Relaxed structures: MoCr

Films of MoCr were cut with (001), (110) or (111) faces. Each has the bulk's composition, and bare surfaces. The in-plane lattice was held at the bulk's, and all atoms relaxed.

MoCr (Fd-3m), relaxed in PBEsol (GPAW):
{"group": "Fd-3m", "origin": 2, "cell": {"a": 5.976}, "sites": [["Cr", "8b", 0.125, 0.125, 0.625], ["Mo", "8a", 0.125, 0.125, 0.125]]}

The (001) surface of MoCr (Fd-3m), 12.0 Å film, spin-polarized, relaxed in PBEsol (GPAW) (doubtful):
16
Lattice="4.2257 0 0 0 4.2257 0 0 0 23.4581" pbc="T T F"
Cr 2.113 0 6.553
Mo 0 2.113 6.626
Mo 0 0 7.972
Cr 2.113 2.113 7.965
Mo 2.113 0 9.49
Cr 0 2.113 9.514
Cr 0 0 10.988
Mo 2.113 2.113 10.967
Cr 2.113 0 12.47
Mo 0 2.113 12.491
Cr 2.113 2.113 13.944
Mo 0 0 13.968
Mo 2.113 0 15.486
Cr 0 2.113 15.493
Mo 2.113 2.113 16.832
Cr 0 0 16.905

The (110) surface of MoCr (Fd-3m), 8.5 Å film, relaxed in PBEsol (GPAW):
16
Lattice="4.2257 0 0 0 5.9761 0 0 0 19.3386" pbc="T T F"
Mo 0 1.539 6.491
Mo 2.113 5.931 6.491
Cr 2.113 2.977 6.677
Cr 0 4.493 6.677
Cr 0 0.007 8.528
Cr 2.113 1.487 8.528
Mo 0 2.983 8.64
Mo 2.113 4.487 8.64
Mo 0 1.499 10.699
Mo 2.113 5.971 10.699
Cr 2.113 2.995 10.811
Cr 0 4.475 10.811
Cr 2.113 1.505 12.661
Cr 0 5.965 12.661
Mo 0 2.943 12.847
Mo 2.113 4.527 12.847

The (110) surface of MoCr (Fd-3m), 8.5 Å film, relaxed in r2SCAN (VASP):
16
Lattice="4.2491 0 0 0 6.0091 0 0 0 19.3386" pbc="T T F"
Mo 0 1.557 6.479
Mo 2.125 5.954 6.479
Cr 2.125 2.967 6.682
Cr 0 4.544 6.682
Cr 0 0.003 8.507
Cr 2.125 1.499 8.507
Mo 0 2.998 8.632
Mo 2.125 4.513 8.632
Mo 0 1.509 10.706
Mo 2.125 6.003 10.706
Cr 2.125 3.008 10.832
Cr 0 4.504 10.832
Cr 2.125 1.54 12.656
Cr 0 5.972 12.656
Mo 0 2.95 12.86
Mo 2.125 4.562 12.86

The (111) surface of MoCr (Fd-3m), 13.8 Å film, relaxed in PBEsol (GPAW):
16
Lattice="4.2257 0 0 -2.1129 3.6596 0 0 0 25.9385" pbc="T T F"
Cr 2.113 1.22 6.876
Mo 0 2.44 7.405
Mo 0 0 8.119
Cr 2.113 1.22 9.078
Cr 0 2.44 9.902
Mo 0 0 10.812
Mo 2.113 1.22 11.675
Cr 0 2.44 12.568
Cr 0 0 13.37
Mo 2.113 1.22 14.264
Mo 0 2.44 15.126
Cr 0 0 16.037
Cr 2.113 1.22 16.86
Mo 0 2.44 17.82
Mo 0 0 18.534
Cr 2.113 1.22 19.063

The (111) surface of MoCr (Fd-3m), 13.8 Å film, relaxed in r2SCAN (VASP):
16
Lattice="4.2491 0 0 -2.1246 3.6798 0 0 0 25.9385" pbc="T T F"
Cr 2.125 1.227 6.867
Mo 0 2.453 7.383
Mo 0 0 8.095
Cr 2.125 1.227 9.044
Cr 0 2.453 9.887
Mo 0 0 10.803
Mo 2.125 1.227 11.671
Cr 0 2.453 12.564
Cr 0 0 13.375
Mo 2.125 1.227 14.267
Mo 0 2.453 15.135
Cr 0 0 16.052
Cr 2.125 1.227 16.895
Mo 0 2.453 17.843
Mo 0 0 18.555
Cr 2.125 1.227 19.071
